Relaxed structures: Ag6InAl

In Ag6InAl, one Ag atom in 24 (next to 8 Ag, 2 Al and 2 In) was replaced by Cd, Pt or Pb. All runs used one cell of 32 atoms, in which the atoms and the lattice relaxed.

Ag6InAl (P4/mmm), relaxed in r2SCAN:
{"group": "P4/mmm", "cell": {"a": 4.097, "c": 8.332}, "sites": [["Ag", "1a", 0, 0, 0], ["Ag", "1b", 0, 0, 0.5], ["Ag", "4i", 0, 0.5, 0.2603], ["Al", "1d", 0.5, 0.5, 0.5], ["In", "1c", 0.5, 0.5, 0]]}

Ag6InAl (P4/mmm), relaxed in PBEsol:
{"group": "P4/mmm", "cell": {"a": 4.059, "c": 8.244}, "sites": [["Ag", "1a", 0, 0, 0], ["Ag", "1b", 0, 0, 0.5], ["Ag", "4i", 0, 0.5, 0.2596], ["Al", "1d", 0.5, 0.5, 0.5], ["In", "1c", 0.5, 0.5, 0]]}

Ag6InAl (P4/mmm), relaxed in HISS:
{"group": "P4/mmm", "cell": {"a": 4.123, "c": 8.349}, "sites": [["Ag", "1a", 0, 0, 0], ["Ag", "1b", 0, 0, 0.5], ["Ag", "4i", 0, 0.5, 0.2592], ["Al", "1d", 0.5, 0.5, 0.5], ["In", "1c", 0.5, 0.5, 0]]}

Ag6InAl (P4/mmm), relaxed in HSE06:
{"group": "P4/mmm", "cell": {"a": 4.124, "c": 8.374}, "sites": [["Ag", "1a", 0, 0, 0], ["Ag", "1b", 0, 0, 0.5], ["Ag", "4i", 0, 0.5, 0.2598], ["Al", "1d", 0.5, 0.5, 0.5], ["In", "1c", 0.5, 0.5, 0]]}

Cd substituting for Ag (next to 8 Ag, 2 Al and 2 In) in Ag6InAl (P4/mmm), 1 in 24, relaxed in r2SCAN:
32
Lattice="0 8.083 0 -8.3313 0 0 4.1656 4.0415 8.3605" pbc="T T T"
Ag -4.166 4.06 0.003
In -6.255 6.062 0.009
In -2.076 6.062 0.009
Ag -4.166 8.065 0.003
Ag -4.166 2.021 2.157
Cd 0 2.021 2.153
Ag -6.239 4.038 2.191
Ag -2.092 4.038 2.191
Ag -4.166 6.062 2.172
Ag 0 6.062 2.167
Ag -6.239 8.087 2.191
Ag -2.092 8.087 2.191
Ag -4.166 4.042 4.183
Ag 0 4.034 4.182
Al -6.248 6.062 4.173
Al -2.084 6.062 4.173
Ag -4.166 8.082 4.183
Ag 0 8.091 4.182
Al -6.185 10.104 4.233
Al -2.146 10.104 4.233
Ag -2.081 4.041 6.169
Ag 2.081 4.041 6.169
Ag -4.166 6.062 6.188
Ag 0 6.062 6.171
Ag -2.081 8.084 6.169
Ag 2.081 8.084 6.169
Ag -4.166 10.104 6.222
Ag 0 10.104 6.202
In -2.038 6.062 8.312
In 2.038 6.062 8.312
Ag -4.166 4.052 8.351
Ag -4.166 8.073 8.351

Cd substituting for Ag (next to 8 Ag, 2 Al and 2 In) in Ag6InAl (P4/mmm), 1 in 24, relaxed in PBEsol:
32
Lattice="0 7.975 0 -8.2985 0 0 4.1492 3.9875 8.2589" pbc="T T T"
Ag -4.149 4.006 0.002
In -6.231 5.981 0.009
In -2.067 5.981 0.009
Ag -4.149 7.956 0.002
Ag -4.149 1.994 2.125
Cd 0 1.994 2.118
Ag -4.149 5.981 2.133
Ag 0 5.981 2.132
Ag -6.215 3.982 2.162
Ag -2.084 3.982 2.162
Ag -6.215 7.98 2.162
Ag -2.084 7.98 2.162
Ag -4.149 3.994 4.132
Ag 0 3.978 4.131
Al -2.072 5.981 4.123
Al 2.072 5.981 4.123
Ag -4.149 7.968 4.132
Ag 0 7.985 4.131
Al -6.157 9.969 4.181
Al -2.142 9.969 4.181
Ag -2.073 3.987 6.096
Ag 2.073 3.987 6.096
Ag -4.149 5.981 6.127
Ag 0 5.981 6.107
Ag -2.073 7.975 6.096
Ag 2.073 7.975 6.096
Ag 0 9.969 6.134
Ag -4.149 9.969 6.15
Ag -4.149 3.997 8.249
In -2.03 5.981 8.215
In 2.03 5.981 8.215
Ag -4.149 7.966 8.249

Cd substituting for Ag (next to 8 Ag, 2 Al and 2 In) in Ag6InAl (P4/mmm), 1 in 24, relaxed in HISS:
32
Lattice="0 8.1985 0 -8.2345 0 0 4.1173 4.0993 8.4674" pbc="T T T"
Ag -4.117 4.117 0.003
In -6.181 6.149 0.009
In -2.053 6.149 0.009
Ag -4.117 8.181 0.003
Ag -4.117 2.05 2.184
Cd 0 2.05 2.176
Ag -6.168 4.095 2.197
Ag -2.066 4.095 2.197
Ag -4.117 6.149 2.2
Ag 0 6.149 2.2
Ag -6.168 8.203 2.197
Ag -2.066 8.203 2.197
Ag -4.117 4.099 4.235
Ag 0 4.083 4.233
Al -6.172 6.149 4.228
Al -2.062 6.149 4.228
Ag -4.117 8.199 4.235
Ag 0 8.215 4.233
Al -6.113 10.248 4.299
Al -2.122 10.248 4.299
Ag 0 6.149 6.238
Ag -2.057 4.099 6.269
Ag 2.057 4.099 6.269
Ag -4.117 6.149 6.264
Ag -2.057 8.199 6.269
Ag 2.057 8.199 6.269
Ag -4.117 10.248 6.307
Ag 0 10.248 6.287
In -2.013 6.149 8.412
In 2.013 6.149 8.412
Ag -4.117 4.112 8.462
Ag -4.117 8.186 8.462

Cd substituting for Ag (next to 8 Ag, 2 Al and 2 In) in Ag6InAl (P4/mmm), 1 in 24, relaxed in HSE06:
32
Lattice="0 8.2133 0 -8.2397 0 0 4.1199 4.1067 8.478" pbc="T T T"
Ag -4.12 4.126 0.004
In -6.186 6.16 0.01
In -2.054 6.16 0.01
Ag -4.12 8.194 0.004
Ag -4.12 2.053 2.192
Cd 0 2.053 2.181
Ag -6.171 4.104 2.205
Ag -2.069 4.104 2.205
Ag -4.12 6.16 2.21
Ag 0 6.16 2.209
Ag -6.171 8.216 2.205
Ag -2.069 8.216 2.205
Ag -4.12 4.106 4.241
Ag 0 4.089 4.238
Al -6.177 6.16 4.233
Al -2.063 6.16 4.233
Ag -4.12 8.214 4.241
Ag 0 8.231 4.238
Al -6.114 10.267 4.306
Al -2.126 10.267 4.306
Ag 0 6.16 6.238
Ag -2.058 4.106 6.271
Ag 2.058 4.106 6.271
Ag -4.12 6.16 6.266
Ag -2.058 8.214 6.271
Ag 2.058 8.214 6.271
Ag -4.12 10.267 6.311
Ag 0 10.267 6.289
In -2.012 6.16 8.42
In 2.012 6.16 8.42
Ag -4.12 4.12 8.47
Ag -4.12 8.2 8.47

Pt substituting for Ag (next to 8 Ag, 2 Al and 2 In) in Ag6InAl (P4/mmm), 1 in 24, relaxed in r2SCAN:
32
Lattice="0 8.4138 0 -8.1432 0 0 4.0716 4.2069 8.1339" pbc="T T T"
Ag -4.072 0.026 0.008
Ag -4.072 4.181 0.008
In -6.181 2.103 0.087
In -1.962 2.103 0.087
Ag -6.116 4.243 2.102
Ag -2.027 4.243 2.102
Ag -4.072 6.31 2.105
Ag 0 6.31 2.094
Ag -6.116 8.378 2.102
Ag -2.027 8.378 2.102
Ag -4.072 2.103 2.156
Pt 0 2.103 2.239
Al -1.9 2.103 3.946
Al 1.901 2.103 3.946
Ag -4.072 4.222 4.05
Ag -4.072 8.398 4.05
Ag 0 4.284 4.091
Al -2.031 6.31 4.094
Al 2.031 6.31 4.094
Ag 0 8.337 4.091
Ag -4.072 10.517 5.92
Ag -2.045 4.202 6.026
Ag 2.045 4.202 6.026
Ag -4.072 6.31 6.009
Ag -2.045 8.419 6.026
Ag 2.045 8.419 6.026
Ag 0 10.517 6.009
Ag 0 6.31 6.087
Ag 4.072 8.427 8.132
In -2.039 10.517 8.097
In 2.039 10.517 8.097
Ag 4.072 12.608 8.132

Pt substituting for Ag (next to 8 Ag, 2 Al and 2 In) in Ag6InAl (P4/mmm), 1 in 24, relaxed in PBEsol:
32
Lattice="0 8.2134 0 -8.071 0 0 4.0355 4.1067 8.158" pbc="T T T"
Ag -4.036 0.025 0.004
Ag -4.036 4.082 0.004
Ag 0 4.115 0.005
Ag 0 8.205 0.005
In -6.113 2.053 0.066
In -1.958 2.053 0.066
Ag -4.036 2.053 2.134
Ag -6.061 4.137 2.107
Ag -2.01 4.137 2.107
Ag -4.036 6.16 2.108
Ag 0 6.16 2.097
Ag -6.061 8.183 2.107
Ag -2.01 8.183 2.107
Pt 0 2.053 2.216
Al -1.9 2.053 3.975
Al 1.9 2.053 3.975
Ag -4.036 4.1 4.066
Ag 0 4.172 4.098
Al -2.025 6.16 4.101
Al 2.025 6.16 4.101
Ag 0 8.148 4.098
Ag -4.036 8.22 4.066
Ag -2.026 4.102 6.046
Ag 2.026 4.102 6.046
Ag -4.036 6.16 6.028
Ag -2.026 8.218 6.046
Ag 2.026 8.218 6.046
Ag -4.036 10.267 5.99
Ag 0 10.267 6.039
Ag 0 6.16 6.095
In -2.015 10.267 8.13
In 2.015 10.267 8.13

Pt substituting for Ag (next to 8 Ag, 2 Al and 2 In) in Ag6InAl (P4/mmm), 1 in 24, relaxed in HISS:
32
Lattice="0 8.4723 0 -8.1698 0 0 4.0849 4.2362 8.1679" pbc="T T T"
Ag -4.085 0.022 0.007
Ag -4.085 4.214 0.007
Ag 0 4.243 0.002
Ag 0 8.466 0.002
In -6.207 2.118 0.099
In -1.963 2.118 0.099
Ag -6.138 4.273 2.101
Ag -2.032 4.273 2.101
Ag -4.085 6.354 2.101
Ag 0 6.354 2.105
Ag -6.138 8.435 2.101
Ag -2.032 8.435 2.101
Ag -4.085 2.118 2.168
Pt 0 2.118 2.243
Al -1.876 2.118 3.938
Al 1.876 2.118 3.938
Ag -4.085 4.259 4.064
Ag 0 4.309 4.106
Al -2.037 6.354 4.119
Al 2.037 6.354 4.119
Ag -4.085 8.449 4.064
Ag 0 8.399 4.106
Ag -4.085 10.59 5.939
Ag -4.085 6.354 6.041
Ag -2.052 4.235 6.061
Ag 2.052 4.235 6.061
Ag 0 6.354 6.124
Ag -2.052 8.474 6.061
Ag 2.052 8.474 6.061
Ag 0 10.59 6.053
In -2.056 10.59 8.129
In 2.056 10.59 8.129

Pt substituting for Ag (next to 8 Ag, 2 Al and 2 In) in Ag6InAl (P4/mmm), 1 in 24, relaxed in HSE06:
32
Lattice="0 8.4828 0 -8.178 0 0 4.089 4.2414 8.1761" pbc="T T T"
Ag -4.089 0.024 0.006
Ag -4.089 4.218 0.006
Ag 0 4.249 0.003
Ag 0 8.476 0.003
In -6.21 2.121 0.096
In -1.968 2.121 0.096
Ag -6.144 4.277 2.107
Ag -2.034 4.277 2.107
Ag -4.089 6.362 2.107
Ag 0 6.362 2.11
Ag -6.144 8.448 2.107
Ag -2.034 8.448 2.107
Ag -4.089 2.121 2.177
Pt 0 2.121 2.254
Al -1.887 2.121 3.949
Al 1.887 2.121 3.949
Ag -4.089 4.267 4.068
Ag 0 4.317 4.11
Al -2.039 6.362 4.121
Al 2.039 6.362 4.121
Ag 0 8.407 4.11
Ag -4.089 8.457 4.068
Ag -4.089 10.604 5.939
Ag -4.089 6.362 6.044
Ag 0 10.604 6.049
Ag -2.055 4.239 6.063
Ag 2.055 4.239 6.063
Ag 0 6.362 6.124
Ag -2.055 8.485 6.063
Ag 2.055 8.485 6.063
In -2.056 10.604 8.137
In 2.056 10.604 8.137

Pb substituting for Ag (next to 8 Ag, 2 Al and 2 In) in Ag6InAl (P4/mmm), 1 in 24, relaxed in r2SCAN:
32
Lattice="0 8.2396 0 -8.3815 0 0 4.1907 4.1198 8.3" pbc="T T T"
Ag 0 6.18 2.104
Ag -4.191 2.06 2.154
Pb 0 2.06 2.189
Ag -6.229 4.164 2.174
Ag -2.153 4.164 2.174
Ag -4.191 6.18 2.161
Ag -6.229 8.196 2.174
Ag -2.153 8.196 2.174
Ag -4.191 4.137 4.171
Ag 0 4.22 4.174
Al -6.272 6.18 4.158
Al -2.109 6.18 4.158
Ag 0 8.139 4.174
Ag -4.191 8.223 4.171
Al -6.135 10.299 4.237
Al -2.246 10.299 4.237
Ag -2.089 4.111 6.126
Ag 2.089 4.111 6.126
Ag -2.089 8.248 6.126
Ag 2.089 8.248 6.126
Ag 0 10.299 6.093
Ag -4.191 6.18 6.159
Ag 0 6.18 6.156
Ag -4.191 10.299 6.188
Ag -4.191 4.103 8.244
In -2.007 6.18 8.225
In 2.007 6.18 8.225
Ag -4.191 8.256 8.244
Ag 0 8.275 8.294
In -2.086 10.299 8.293
In 2.086 10.299 8.293
Ag 0 12.324 8.294

Pb substituting for Ag (next to 8 Ag, 2 Al and 2 In) in Ag6InAl (P4/mmm), 1 in 24, relaxed in PBEsol:
32
Lattice="0 8.1507 0 -8.2997 0 0 4.1499 4.0754 8.2179" pbc="T T T"
Ag -4.15 2.038 2.125
Ag -6.169 4.114 2.147
Ag -2.131 4.114 2.147
Ag -4.15 6.113 2.133
Ag 0 6.113 2.08
Ag -6.169 8.112 2.147
Ag -2.131 8.112 2.147
Pb 0 2.038 2.159
Ag -4.15 4.093 4.131
Ag 0 4.166 4.131
Al -6.216 6.113 4.11
Al -2.084 6.113 4.11
Ag -4.15 8.133 4.131
Ag 0 8.06 4.131
Al -6.072 10.188 4.202
Al -2.228 10.188 4.202
Ag 0 10.188 6.039
Ag -2.068 4.068 6.071
Ag 2.068 4.068 6.071
Ag -4.15 6.113 6.105
Ag 0 6.113 6.099
Ag -2.068 8.158 6.071
Ag 2.068 8.158 6.071
Ag -4.15 10.188 6.135
In -1.989 6.113 8.146
In 1.989 6.113 8.146
Ag -4.15 4.063 8.166
Ag -4.15 8.163 8.166
Ag 0 8.186 8.207
In -2.068 10.188 8.215
In 2.068 10.188 8.215
Ag 0 12.19 8.207

Pb substituting for Ag (next to 8 Ag, 2 Al and 2 In) in Ag6InAl (P4/mmm), 1 in 24, relaxed in HISS:
32
Lattice="0 8.2894 0 -8.4137 0 0 4.2069 4.1447 8.3284" pbc="T T T"
Ag -4.207 2.072 2.15
Ag 0 6.217 2.122
Pb 0 2.072 2.191
Ag -6.262 4.178 2.169
Ag -2.152 4.178 2.169
Ag -4.207 6.217 2.159
Ag -6.262 8.256 2.169
Ag -2.152 8.256 2.169
Ag -4.207 4.157 4.177
Ag 0 4.22 4.189
Al -6.294 6.217 4.169
Al -2.12 6.217 4.169
Ag 0 8.214 4.189
Ag -4.207 8.277 4.177
Al -6.168 10.362 4.249
Al -2.246 10.362 4.249
Ag 0 10.362 6.146
Ag -2.101 4.137 6.157
Ag 2.101 4.137 6.157
Ag -4.207 6.217 6.176
Ag 0 6.217 6.166
Ag -2.101 8.297 6.157
Ag 2.101 8.297 6.157
Ag -4.207 10.362 6.216
Ag -4.207 4.135 8.284
In -2.017 6.217 8.253
In 2.017 6.217 8.253
Ag -4.207 8.299 8.284
Ag 0 8.321 8.324
In -2.098 10.362 8.326
In 2.098 10.362 8.326
Ag 0 12.403 8.324

Pb substituting for Ag (next to 8 Ag, 2 Al and 2 In) in Ag6InAl (P4/mmm), 1 in 24, relaxed in HSE06:
32
Lattice="0 8.2821 0 -8.4354 0 0 4.2177 4.141 8.3483" pbc="T T T"
Ag 0 6.212 2.118
Ag -4.218 2.071 2.16
Pb 0 2.071 2.203
Ag -6.274 4.179 2.182
Ag -2.162 4.179 2.182
Ag -4.218 6.212 2.166
Ag -6.274 8.245 2.182
Ag -2.162 8.245 2.182
Ag -4.218 4.157 4.19
Ag 0 4.232 4.199
Al -6.311 6.212 4.181
Al -2.124 6.212 4.181
Ag 0 8.191 4.199
Ag -4.218 8.266 4.19
Al -6.174 10.353 4.262
Al -2.262 10.353 4.262
Ag 0 10.353 6.144
Ag -2.105 4.133 6.164
Ag 2.105 4.133 6.164
Ag -4.218 6.212 6.194
Ag 0 6.212 6.19
Ag -2.105 8.29 6.164
Ag 2.105 8.29 6.164
Ag -4.218 10.353 6.229
Ag -4.218 4.131 8.299
In -2.022 6.212 8.275
In 2.022 6.212 8.275
Ag -4.218 8.292 8.299
Ag 0 8.316 8.342
In -2.102 10.353 8.342
In 2.102 10.353 8.342
Ag 0 12.389 8.342
